In3AlO6 (R32)

In3AlO6 was derived from In3AlO6 (R3; itself made from In2O3 by substitution) by rearranging the Al and In atoms into a pattern of space group R3.

PBEsol: plane-wave DFT (VASP), gave the structure
SevenNet-0: machine-learned potential, relaxed for itself

Computing times, on virtual CPUs of a shared server
Method | k-points | One run
PBEsol (VASP) | 4×4×4 | 2.7 min on 2 CPUs
SevenNet-0 | n/a | under 1 s on 1 CPU
One run is the wall time to compute the 20-atom cell from scratch, at fixed geometry with those k-points, plus any analysis of its bands, orbitals and charges, which differs between methods.

The crystal is trigonal (R32). Its primitive cell in extended XYZ format, in Å:
20
Lattice="4.6226 0 -2.6688 -4.6226 0 -2.6688 -1.5409 9.4381 2.6688" pbc="T T T"
O 0 3.525 -1.56
O -3.082 8.244 -1.447
O 3.271 3.525 -1.889
O 0.288 8.244 -1.945
O -3.271 3.525 -1.889
O -1.829 8.244 0.723
O 1.706 1.073 -0.985
O -1.706 5.977 -0.985
O 0 1.073 -3.368
O 1.706 5.977 -0.985
O -1.706 1.073 -0.985
O -4.623 5.977 -0.699
Al -3.082 6.855 0
Al -1.541 0.195 -2.669
In 0 1.92 0
In 0 5.131 0
In -1.541 4.403 -2.669
In 0 9.048 0
In -1.541 7.441 -2.669
In 1.541 2.648 -2.669

At 0 K, SevenNet-0 finds no imaginary vibration in a supercell of 80 atoms. In PBEsol another ordering, of space group R3, lies 4 meV/atom lower.

Band gap (eV): PBEsol gives 1.73
Formation energy (eV/atom): PBEsol gives −1.989, SevenNet-0 gives −1.909
Volume per atom (Å³): PBEsol gives 11.64, SevenNet-0 gives 12.06
Bulk modulus (GPa): SevenNet-0 gives 161

In PBEsol the gap is indirect; the valence edge is mainly O p; the conduction edge is mainly In s and O s.